Relaxed structures: MoP2

Films of MoP2 with (010) faces were cut to different thicknesses. Each has the bulk's composition, and bare surfaces. The in-plane lattice was held at the bulk's, and all atoms relaxed.

The (010) surface of MoP2 (Cmc21), 5.6 Å film, relaxed in PBE (Quantum ESPRESSO):
6
Lattice="5.0086 0 0 0 3.161 0 0 0 17.5299" pbc="T T F"
P 3.587 0 6.488
Mo 4.927 1.581 7.829
P 1.879 0 7.89
P 4.383 0 9.64
Mo 2.423 1.581 9.701
P 1.082 0 11.041

The (010) surface of MoP2 (Cmc21), 11.2 Å film, relaxed in PBE (Quantum ESPRESSO):
12
Lattice="5.0086 0 0 0 3.161 0 0 0 23.143" pbc="T T F"
P 3.565 0 6.512
Mo 4.958 1.581 7.795
P 1.891 0 7.951
P 4.404 0 9.581
Mo 2.481 1.581 9.797
P 0.984 0 11.046
P 3.488 1.581 12.097
Mo 4.985 0 13.346
P 1.9 1.581 13.562
P 4.395 1.581 15.192
Mo 2.453 0 15.348
P 1.06 1.581 16.631

The (010) surface of MoP2 (Cmc21), 16.8 Å film, relaxed in PBE (Quantum ESPRESSO):
18
Lattice="5.0086 0 0 0 3.161 0 0 0 28.7561" pbc="T T F"
P 3.569 0 6.51
Mo 4.961 1.581 7.794
P 1.895 0 7.95
P 4.41 0 9.583
Mo 2.486 1.581 9.798
P 0.995 0 11.042
P 3.474 1.581 12.11
Mo 4.991 0 13.328
P 1.893 1.581 13.602
P 4.397 1.581 15.154
Mo 2.487 0 15.428
P 0.97 1.581 16.646
P 3.499 0 17.714
Mo 4.991 1.581 18.958
P 1.905 0 19.173
P 4.399 0 20.806
Mo 2.457 1.581 20.962
P 1.065 0 22.246

The (010) surface of MoP2 (Cmc21), 22.5 Å film, relaxed in PBE (Quantum ESPRESSO):
24
Lattice="5.0086 0 0 0 3.161 0 0 0 34.3693" pbc="T T F"
P 3.571 0 6.512
Mo 4.964 1.581 7.795
P 1.897 0 7.951
P 4.412 0 9.584
Mo 2.489 1.581 9.798
P 0.997 0 11.043
P 3.477 1.581 12.11
Mo 4.993 0 13.329
P 1.895 1.581 13.602
P 4.401 1.581 15.157
Mo 2.489 0 15.428
P 0.978 1.581 16.644
P 3.483 0 17.726
Mo 4.994 1.581 18.941
P 1.896 0 19.212
P 4.399 0 20.767
Mo 2.489 1.581 21.041
P 0.973 0 22.26
P 3.501 1.581 23.326
Mo 4.993 0 24.571
P 1.908 1.581 24.785
P 4.401 1.581 26.418
Mo 2.459 0 26.574
P 1.067 1.581 27.858
